Relaxed structures: Ge2Si3

In Ge2Si3, one Ge atom in 12 (next to 3 Ge and 1 Si) was replaced by In or Bi. All runs used one cell of 30 atoms, in which the atoms and the lattice relaxed.

Ge2Si3 (C2/m), relaxed in PBE (GPAW):
{"group": "C2/m", "cell": {"a": 6.837, "b": 3.947, "c": 16.293, "beta": 98.04}, "sites": [["Ge", "4i", 0.0256, 0, 0.0769], ["Ge", "4i", 0.1228, 0.5, 0.8685], ["Si", "4i", 0.0726, 0.5, 0.7179], ["Si", "4i", 0.1746, 0, 0.5237], ["Si", "4i", 0.2236, 0, 0.6709]]}

In substituting for Ge (next to 3 Ge and 1 Si) in Ge2Si3 (C2/m), 1 in 12, relaxed in PBE (GPAW):
30
Lattice="-0.4791 3.3899 5.9295 0.4799 -3.3895 5.9294 15.9942 3.4137 -1.9753" pbc="T T T"
Ge 1.156 0.204 0.067
Si 5.212 1.882 1.967
Si 7.565 2.21 1.96
Ge 14.718 3.204 1.975
Si 11.266 3.902 3.946
Ge 13.67 4.248 3.936
Si 5.689 -1.488 3.955
Si 8.04 -1.148 3.955
Ge 15.191 -0.14 3.978
Ge 1.173 0.087 3.952
Si 8.479 1.209 3.954
Si 10.834 1.538 3.953
In 1.889 2.571 3.954
Si 4.406 2.928 3.953
Ge 2.29 -0.827 5.93
Si 4.734 -0.482 5.93
Si 11.729 0.51 5.937
Ge 14.138 0.856 5.947
Si 5.213 1.884 5.94
Si 7.566 2.213 5.946
Ge 14.712 3.246 5.907
Si 8.001 4.583 5.921
Si 10.355 4.919 5.925
Ge 1.156 0.201 7.842
Si 8.468 1.192 7.916
Si 10.815 1.526 7.912
Ge 1.811 2.56 7.905
Si 4.255 2.906 7.906
Si 11.252 3.888 7.907
Ge 13.663 4.218 7.907

Bi substituting for Ge (next to 3 Ge and 1 Si) in Ge2Si3 (C2/m), 1 in 12, relaxed in PBE (GPAW):
30
Lattice="-0.4805 3.4128 5.9664 0.4864 -3.4093 5.9648 15.9337 3.4077 -1.9796" pbc="T T T"
Ge 1.125 0.264 0.176
Si 5.209 1.878 1.969
Si 7.557 2.218 1.983
Ge 14.624 3.211 1.996
Si 5.687 -1.488 3.982
Si 8.038 -1.171 3.983
Ge 15.105 -0.18 3.995
Ge 1.17 -0.04 3.975
Si 8.436 1.2 3.982
Si 10.79 1.527 3.983
Bi 1.825 2.58 3.975
Si 4.494 2.953 3.983
Si 11.193 3.904 3.977
Ge 13.602 4.243 3.98
Ge 2.336 -0.826 5.965
Si 4.764 -0.487 5.971
Si 11.669 0.492 5.977
Ge 14.081 0.831 5.978
Si 5.211 1.881 5.995
Si 7.559 2.222 5.981
Ge 14.62 3.231 5.963
Si 7.956 4.598 5.964
Si 10.309 4.933 5.969
Ge 1.124 0.265 7.775
Si 8.429 1.186 7.967
Si 10.778 1.521 7.963
Ge 1.854 2.583 7.952
Si 4.282 2.923 7.959
Si 11.188 3.893 7.961
Ge 13.6 4.235 7.962
